Relaxed structures: ZnTe

In ZnTe, one Zn atom in 27 was replaced by Ni or Bi. All runs used one cell of 54 atoms, in which the atoms and the lattice relaxed.

Ni substituting for Zn in ZnTe (F-43m), 1 in 27, spin-polarized, relaxed in r2SCAN:
{"group": "F-43m", "cell": {"a": 18.31}, "sites": [["Ni", "4b", 0, 0, 0.5], ["Te", "4c", 0.25, 0.25, 0.25], ["Te", "16e", 0.0806, 0.0806, 0.5806], ["Te", "16e", 0.0834, 0.0834, 0.9166], ["Te", "24g", 0.0833, 0.25, 0.75], ["Te", "48h", 0.0833, 0.0833, 0.2502], ["Zn", "16e", 0.1666, 0.1666, 0.1666], ["Zn", "16e", 0.1667, 0.1667, 0.8333], ["Zn", "24f", 0, 0, 0.1667], ["Zn", "48h", 0.0005, 0.1658, 0.6658]]}

Ni substituting for Zn in ZnTe (F-43m), 1 in 27, spin-polarized, relaxed in PBEsol:
{"group": "F-43m", "cell": {"a": 18.157}, "sites": [["Ni", "4c", 0.25, 0.25, 0.25], ["Te", "4b", 0, 0, 0.5], ["Te", "16e", 0.1666, 0.1666, 0.8334], ["Te", "16e", 0.1703, 0.1703, 0.1703], ["Te", "24f", 0, 0, 0.1668], ["Te", "48h", 0.0004, 0.1667, 0.3333], ["Zn", "16e", 0.0833, 0.0833, 0.9167], ["Zn", "16e", 0.0834, 0.0834, 0.5834], ["Zn", "24g", 0.0832, 0.25, 0.75], ["Zn", "48h", 0.0844, 0.0844, 0.2492]]}

Ni substituting for Zn in ZnTe (F-43m), 1 in 27, spin-polarized, relaxed in r2SCAN+rVV10:
{"group": "F-43m", "cell": {"a": 18.211}, "sites": [["Ni", "4c", 0.25, 0.25, 0.25], ["Te", "4a", 0, 0, 0], ["Te", "16e", 0.1667, 0.1667, 0.6667], ["Te", "16e", 0.1695, 0.1695, 0.3305], ["Te", "24f", 0, 0, 0.3332], ["Te", "48h", 0.0002, 0.1667, 0.1667], ["Zn", "16e", 0.0833, 0.0833, 0.5833], ["Zn", "16e", 0.0834, 0.0834, 0.9166], ["Zn", "24g", 0.0833, 0.25, 0.75], ["Zn", "48h", 0.0842, 0.0842, 0.2506]]}

Bi substituting for Zn in ZnTe (F-43m), 1 in 27, relaxed in r2SCAN:
{"group": "R3m", "cell": {"a": 13.072, "c": 32.019}, "sites": [["Bi", "3a", 0, 0, 0.111], ["Te", "3a", 0, 0, 0.2051], ["Te", "3a", 0, 0, 0.5278], ["Te", "3a", 0, 0, 0.8611], ["Te", "9b", 0.0824, 0.5412, 0.7464], ["Te", "9b", 0.1107, 0.2214, 0.4164], ["Te", "9b", 0.111, 0.222, 0.7499], ["Te", "9b", 0.2214, 0.1107, 0.3057], ["Te", "9b", 0.2221, 0.1111, 0.6388], ["Te", "9b", 0.2221, 0.4443, 0.6388], ["Te", "18c", 0.0001, 0.3335, 0.1944], ["Zn", "3a", 0, 0, 0.4446], ["Zn", "3a", 0, 0, 0.7778], ["Zn", "9b", 0.1095, 0.5548, 0.6642], ["Zn", "9b", 0.1104, 0.5552, 0.9999], ["Zn", "9b", 0.111, 0.2219, 0.6665], ["Zn", "9b", 0.2193, 0.4386, 0.8902], ["Zn", "9b", 0.2219, 0.111, 0.5556], ["Zn", "9b", 0.2221, 0.111, 0.8888], ["Zn", "18c", 0.0067, 0.3355, 0.4449]]}

Bi substituting for Zn in ZnTe (F-43m), 1 in 27, relaxed in PBEsol:
{"group": "R3m", "cell": {"a": 12.968, "c": 31.765}, "sites": [["Bi", "3a", 0, 0, 0.1111], ["Te", "3a", 0, 0, 0.2054], ["Te", "3a", 0, 0, 0.5277], ["Te", "3a", 0, 0, 0.8611], ["Te", "9b", 0.0819, 0.5409, 0.7463], ["Te", "9b", 0.1106, 0.2213, 0.4164], ["Te", "9b", 0.1109, 0.2219, 0.7498], ["Te", "9b", 0.2213, 0.1106, 0.3057], ["Te", "9b", 0.222, 0.4441, 0.6387], ["Te", "9b", 0.2222, 0.1111, 0.6388], ["Te", "18c", 0.0002, 0.3331, 0.5278], ["Zn", "3a", 0, 0, 0.4446], ["Zn", "3a", 0, 0, 0.7778], ["Zn", "9b", 0.1099, 0.5549, 0.6641], ["Zn", "9b", 0.1105, 0.5552, 0.9999], ["Zn", "9b", 0.1109, 0.2218, 0.6665], ["Zn", "9b", 0.2191, 0.4381, 0.8901], ["Zn", "9b", 0.2218, 0.1109, 0.5556], ["Zn", "9b", 0.222, 0.111, 0.8888], ["Zn", "18c", 0.0069, 0.3359, 0.445]]}

Bi substituting for Zn in ZnTe (F-43m), 1 in 27, relaxed in r2SCAN+rVV10:
{"group": "F-43m", "cell": {"a": 18.384}, "sites": [["Bi", "4c", 0.25, 0.25, 0.25], ["Te", "4a", 0, 0, 0], ["Te", "16e", 0.1557, 0.1557, 0.3443], ["Te", "16e", 0.1667, 0.1667, 0.6667], ["Te", "24f", 0, 0, 0.3339], ["Te", "48h", 0.0002, 0.1667, 0.8333], ["Zn", "16e", 0.0833, 0.0833, 0.9167], ["Zn", "16e", 0.0835, 0.0835, 0.5835], ["Zn", "24g", 0.0836, 0.25, 0.75], ["Zn", "48h", 0.0806, 0.0806, 0.2482]]}
